Computed properties of AgCdSbS4 (I-4)

This crystal was modelled from NaCdPS4 (I-4) by replacing Na by Ag, then replacing P by Sb.

The geometry is from r2SCAN (VASP, 450 eV cutoff) under symmetry constraints. Values from the hybrid HSE06 (VASP) and PBEsol (VASP) follow a separate relaxation.

Computing times, on virtual CPUs of a shared Intel Xeon server
Method | k-points | One run
r2SCAN (VASP) | 6×6×6 | not given
PBEsol (VASP) | 6×6×6 | not given
r2SCAN+D3(BJ) (GPAW) | 6×6×6 | 5.5 min on 4 CPUs
RS-DDH (VASP) | 3×3×3 | not given
HSE06 (VASP) | 3×3×3 | not given
One run is the wall time to compute the 7-atom cell from scratch, at fixed geometry with those k-points, plus any analysis of its bands, orbitals and charges, which differs between methods. One run of RS-DDH (VASP) leaves out the run for its permittivity. Semilocal runs correct the energies, forces and stresses of HSE06 (VASP) for a coarse k-mesh, and a single run's time leaves them out.

Spin-orbit coupling is left out of the properties listed below, though the crystal holds Sb. The formation energy's elemental references include the S8 molecule. The HSE06 k-mesh is coarse, which can put its gap about 0.05 eV off.

{"space_group": "I-4 (No. 82)", "abc_angstrom": [6.003, 6.003, 10.409], "angles": [90, 90, 90], "sites": [["Ag", "2a", 0, 0, 0], ["Sb", "2d", 0.5, 0, 0.25], ["S", "8g", 0.2595, 0.2395, 0.1356], ["Cd", "2b", 0, 0, 0.5]]}

Cd has 4 S at 2.55 Å; Ag has 4 S at 2.55 Å; Sb has 4 S at 2.36 Å.

Property | r2SCAN | HSE06 | PBEsol
Band gap (eV) | 1.49 | 2.36 | 0.97
Formation energy (eV/atom) | −0.322 | −0.293 | −0.206
Volume per atom (Å³) | 26.79 | 27.41 | 25.58
Bulk modulus (GPa) | 26 | n/a | 24
Harmonic-mean electron mass (m_e) | 0.296 | 0.302 | 0.223
Harmonic-mean hole mass (m_e) | 1.02 | 0.96 | n/a

In r2SCAN the valence edge is mainly S p and Ag d; the conduction edge is mainly S p and S s. Local-orbital LDA in the program SIESTA disagrees on the harmonic-mean hole mass, giving 0.22 m_e. LDA in the program GPAW disagrees on the harmonic-mean hole mass, giving 0.34 m_e.

At 0 K, PBEsol finds no imaginary vibration at the zone centre.